Relaxed structures: PbO

Hydrostatic pressure was applied to PbO. The atoms and the lattice relaxed at each pressure.

PbO (Pnma), relaxed in rev-vdW-DF2 (VASP):
{"group": "Pnma", "cell": {"a": 12.152, "b": 3.495, "c": 3.494}, "sites": [["O", "4c", 0.1793, 0.75, 0.7422], ["Pb", "4c", 0.1349, 0.25, 0.2455]]}

PbO (Pnma), relaxed in LDA (CP2K):
{"group": "Pnma", "cell": {"a": 11.741, "b": 3.445, "c": 3.516}, "sites": [["O", "4c", 0.181, 0.75, 0.637], ["Pb", "4c", 0.134, 0.25, 0.2256]]}

PbO (Pnma), at 1 GPa, relaxed in r2SCAN+rVV10 (our DFT code) (doubtful):
{"group": "Pnma", "cell": {"a": 11.856, "b": 3.477, "c": 3.521}, "sites": [["O", "4c", 0.1811, 0.75, 0.6691], ["Pb", "4c", 0.1331, 0.25, 0.2404]]}

PbO (Pnma), at 1 GPa, relaxed in rVV10 (our DFT code):
{"group": "Pnma", "cell": {"a": 11.734, "b": 3.572, "c": 3.611}, "sites": [["O", "4c", 0.1754, 0.75, 0.6367], ["Pb", "4c", 0.1315, 0.25, 0.2058]]}

PbO (Pnma), at 1 GPa, relaxed in LDA (CP2K):
{"group": "Pnma", "cell": {"a": 11.521, "b": 3.437, "c": 3.49}, "sites": [["O", "4c", 0.1795, 0.75, 0.6286], ["Pb", "4c", 0.1318, 0.25, 0.2112]]}

PbO (Pnma), at 2 GPa, relaxed in r2SCAN+rVV10 (our DFT code) (doubtful):
{"group": "Pnma", "cell": {"a": 11.727, "b": 3.459, "c": 3.483}, "sites": [["O", "4c", 0.1803, 0.75, 0.6884], ["Pb", "4c", 0.1314, 0.25, 0.2424]]}

PbO (Pnma), at 2 GPa, relaxed in rVV10 (our DFT code):
{"group": "Pnma", "cell": {"a": 11.621, "b": 3.553, "c": 3.577}, "sites": [["O", "4c", 0.1748, 0.75, 0.6556], ["Pb", "4c", 0.13, 0.25, 0.211]]}

PbO (Pnma), at 2 GPa, relaxed in LDA (CP2K):
{"group": "Pnma", "cell": {"a": 11.455, "b": 3.415, "c": 3.445}, "sites": [["O", "4c", 0.1791, 0.75, 0.667], ["Pb", "4c", 0.1305, 0.25, 0.2293]]}

PbO (Pnma), at 3 GPa, relaxed in r2SCAN+rVV10 (our DFT code) (doubtful):
{"group": "Pnma", "cell": {"a": 11.626, "b": 3.443, "c": 3.454}, "sites": [["O", "4c", 0.1797, 0.75, 0.7033], ["Pb", "4c", 0.1302, 0.25, 0.2421]]}

PbO (Pnma), at 3 GPa, relaxed in rVV10 (our DFT code):
{"group": "Pnma", "cell": {"a": 11.59, "b": 3.527, "c": 3.531}, "sites": [["O", "4c", 0.175, 0.75, 0.7093], ["Pb", "4c", 0.129, 0.25, 0.2344]]}

PbO (Pnma), at 3 GPa, relaxed in LDA (CP2K):
{"group": "Pnma", "cell": {"a": 11.39, "b": 3.398, "c": 3.411}, "sites": [["O", "4c", 0.1787, 0.75, 0.6902], ["Pb", "4c", 0.1295, 0.25, 0.2341]]}
